Relaxed structures: RbBeI3

One point defect at a time was put into RbBeI3: Rb vacancy; I vacancy (3-fold site); Xe interstitial. The perfect cell has 30 atoms. Its lattice was held, and the atoms relaxed.

RbBeI3 (C2/m), relaxed in r2SCAN:
{"group": "C2/m", "cell": {"a": 12.707, "b": 10.258, "c": 6.128, "beta": 94.57}, "sites": [["Be", "4g", 0, 0.3449, 0], ["I", "4i", 0.1011, 0.5, 0.7918], ["I", "8j", 0.1167, 0.2166, 0.2368], ["Rb", "4i", 0.1704, 0, 0.7568]]}

A neutral Rb vacancy in RbBeI3 (C2/m), 30-atom cell, spin-polarized, relaxed in r2SCAN:
29
Lattice="0 10.2581 0 -6.9703 -5.1291 5.9619 12.0862 0 6.3661" pbc="T T T"
I 1.286 2.245 1.5
I 1.286 8.013 1.5
I -2.101 -2.341 4.632
I -2.101 2.341 4.632
Rb -4.781 5.129 4.568
I 4.548 3.017 4.78
I 0.762 5.129 4.837
Rb 7.997 5.129 4.789
I 4.548 7.241 4.78
I 7.201 0 4.974
Be -0.648 3.541 6.081
Be -0.648 6.717 6.081
Be 5.796 -1.596 6.22
Be 5.796 1.596 6.22
I 4.324 0 7.369
I -1.997 5.129 7.421
I 0.666 -2.186 7.53
Rb -2.892 0 7.474
I 0.666 2.186 7.53
I 10.651 5.129 7.572
Rb 3.294 5.129 7.679
I 7.13 2.843 7.758
I 7.13 7.415 7.758
Rb 10.067 0 7.929
I 3.778 -2.917 10.829
I 3.778 2.917 10.829
I 6.495 0 11.036
Be 5.119 -1.598 12.313
Be 5.119 1.598 12.313

A neutral Rb vacancy in RbBeI3 (C2/m), 30-atom cell, spin-polarized, relaxed in PBEsol:
29
Lattice="0 10.0876 0 -6.8304 -5.0438 5.8797 11.8088 0 6.2375" pbc="T T T"
I 1.289 2.208 1.505
I 1.289 7.88 1.505
I -2.111 -2.311 4.54
I -2.111 2.311 4.54
Rb -4.714 5.044 4.537
I 4.424 2.984 4.658
I 0.738 5.044 4.727
Rb 7.761 5.044 4.709
I 4.424 7.104 4.658
I 7.05 0 4.868
Be -0.651 3.485 5.988
Be -0.651 6.602 5.988
Be 5.648 -1.572 6.103
Be 5.648 1.572 6.103
I 4.185 0 7.247
Rb -2.773 0 7.323
I -1.972 5.044 7.34
I 0.68 -2.133 7.399
I 0.68 2.133 7.399
Rb 3.24 5.044 7.519
I 10.387 5.044 7.453
I 6.972 2.806 7.639
I 6.972 7.282 7.639
Rb 9.859 0 7.789
I 3.641 -2.886 10.649
I 3.641 2.886 10.649
I 6.332 0 10.819
Be 4.982 -1.571 12.11
Be 4.982 1.571 12.11

A neutral I vacancy (3-fold site) in RbBeI3 (C2/m), 30-atom cell, spin-polarized, relaxed in r2SCAN:
29
Lattice="0 10.2581 0 -6.9703 -5.1291 5.9619 12.0862 0 6.3661" pbc="T T T"
Be -0.016 3.526 0.028
Be -0.016 6.732 0.028
I 1.236 2.155 1.53
I 1.236 8.103 1.53
Rb -4.958 5.129 4.52
I 1.083 5.129 4.488
I 4.451 2.867 4.732
I 4.451 7.391 4.732
I -2.128 -2.671 4.809
I -5.515 0 4.794
Rb 1.73 0 4.812
I -2.128 2.671 4.809
Rb 8.06 5.129 4.751
I 7.179 0 5.015
Be -0.47 3.943 5.952
Be -0.47 6.315 5.952
Be 5.767 -1.583 6.243
Be 5.767 1.583 6.243
Rb -2.929 0 7.521
I 4.339 0 7.507
I 0.671 -2.571 7.554
I 0.671 2.571 7.554
Rb 3.483 5.129 7.581
I 10.644 5.129 7.583
I 7.087 2.913 7.714
I 7.087 7.345 7.714
Rb 9.779 0 7.874
I 3.789 -2.898 10.833
I 3.789 2.898 10.833

A neutral I vacancy (3-fold site) in RbBeI3 (C2/m), 30-atom cell, spin-polarized, relaxed in PBEsol:
29
Lattice="0 10.0876 0 -6.8304 -5.0438 5.8797 11.8088 0 6.2375" pbc="T T T"
Be -0.007 3.47 0.03
Be -0.007 6.617 0.03
I -1.421 5.044 1.226
I 1.255 2.121 1.519
I 1.255 7.967 1.519
I 1.055 5.044 4.394
Rb -4.854 5.044 4.484
I 4.308 2.838 4.647
I 4.308 7.25 4.647
I -2.102 -2.58 4.678
I -5.394 0 4.703
I -2.102 2.58 4.678
Rb 7.848 5.044 4.692
Rb 1.654 0 4.755
I 7.018 0 4.9
Be -0.483 3.863 5.831
Be -0.483 6.225 5.831
Be 5.623 -1.555 6.137
Be 5.623 1.555 6.137
Rb -2.841 0 7.374
I 4.213 0 7.404
I 0.631 -2.525 7.451
I 0.631 2.525 7.451
Rb 3.399 5.044 7.45
I 6.944 2.872 7.597
I 6.944 7.215 7.597
Rb 9.573 0 7.709
I 3.658 -2.863 10.645
I 3.658 2.863 10.645

A neutral Xe interstitial in RbBeI3 (C2/m), 30-atom cell, relaxed in r2SCAN:
31
Lattice="0 10.2581 0 -6.9703 -5.1291 5.9619 12.0862 0 6.3661" pbc="T T T"
I 0.378 1.47 0.607
I -1.454 5.129 1.259
I 1.441 7.836 1.58
Xe 2.923 2.209 3.373
Rb -4.419 4.674 4.346
I -1.459 1.902 4.582
I -2.225 -2.496 4.728
I 4.335 7.478 4.809
Rb 1.322 -0.624 4.894
I -5.526 -0.255 4.889
I 0.834 5.202 4.929
Rb 8.142 5.94 4.903
I 7.276 -0.075 4.998
I 5.526 3.69 5.668
Be -6.843 1.435 6.001
Be -0.391 3.391 6.079
Be -0.818 6.531 6.188
Be 5.703 -1.476 6.285
Be 6.305 1.651 6.563
I 4.423 0.27 7.348
I -2.045 4.724 7.286
Rb -2.705 0.186 7.591
I 1.041 2.244 7.571
I 0.197 -2.318 7.796
Rb 9.849 -0.818 7.84
Rb 3.219 5.426 7.919
I 6.783 7.384 7.923
I 7.899 2.1 8.221
I 3.098 -2.128 10.317
I 4.193 2.877 10.738
Be 4.674 -1.674 11.99

A neutral Xe interstitial in RbBeI3 (C2/m), 30-atom cell, relaxed in PBEsol:
31
Lattice="0 10.0876 0 -6.8304 -5.0438 5.8797 11.8088 0 6.2375" pbc="T T T"
I 0.402 1.446 0.607
I -1.423 5.045 1.249
I 1.428 7.724 1.574
Xe 2.85 2.112 3.361
Rb -4.34 4.58 4.302
I -1.461 1.837 4.497
I -2.219 -2.456 4.642
I 4.209 7.348 4.709
I -5.39 -0.229 4.776
I 0.815 5.107 4.82
Rb 7.959 5.862 4.825
Rb 1.246 -0.64 4.856
I 7.112 -0.061 4.878
I 5.376 3.669 5.534
Be -6.701 1.426 5.912
Be -0.395 3.325 5.976
Be -0.82 6.401 6.089
Be 5.57 -1.446 6.175
Be 6.151 1.635 6.418
I -2.036 4.622 7.191
I 4.306 0.28 7.25
Rb -2.676 0.145 7.47
I 1.038 2.195 7.454
I 0.164 -2.298 7.714
Rb 9.629 -0.793 7.679
Rb 3.137 5.349 7.765
I 6.633 7.257 7.808
I 7.747 2.103 8.055
I 2.988 -2.091 10.121
I 4.074 2.861 10.533
Be 4.562 -1.625 11.78
